Relaxed structures: Bi4Se3

Biaxial strain was applied to Bi4Se3 in the (0001) plane. Positive strain is tensile. The atoms and the rest of the lattice relaxed, so that the only stress is the imposed one.

Bi4Se3 (R-3m), -0.8% biaxial strain in the (0001) plane, relaxed in PBE+D3(BJ) (VASP):
{"group": "R-3m", "cell": {"a": 4.242, "c": 39.915}, "sites": [["Bi", "6c", 0, 0, 0.1445], ["Bi", "6c", 0, 0, 0.287], ["Se", "3a", 0, 0, 0], ["Se", "6c", 0, 0, 0.4182]]}

Bi4Se3 (R-3m), +0.8% biaxial strain in the (0001) plane, relaxed in PBE+D3(BJ) (VASP):
{"group": "R-3m", "cell": {"a": 4.31, "c": 39.129}, "sites": [["Bi", "6c", 0, 0, 0.1446], ["Bi", "6c", 0, 0, 0.2869], ["Se", "3a", 0, 0, 0], ["Se", "6c", 0, 0, 0.4181]]}

Bi4Se3 (R-3m), +1.6% biaxial strain in the (0001) plane, relaxed in PBE+D3(BJ) (VASP):
{"group": "R-3m", "cell": {"a": 4.345, "c": 38.742}, "sites": [["Bi", "6c", 0, 0, 0.1446], ["Bi", "6c", 0, 0, 0.2869], ["Se", "3a", 0, 0, 0], ["Se", "6c", 0, 0, 0.418]]}

Bi4Se3 (R-3m), +1.6% biaxial strain in the (0001) plane, other dimensions held, relaxed in PBE+D3(BJ) (VASP):
{"group": "R-3m", "cell": {"a": 4.345, "c": 39.522}, "sites": [["Bi", "6c", 0, 0, 0.145], ["Bi", "6c", 0, 0, 0.2872], ["Se", "3a", 0, 0, 0], ["Se", "6c", 0, 0, 0.4172]]}
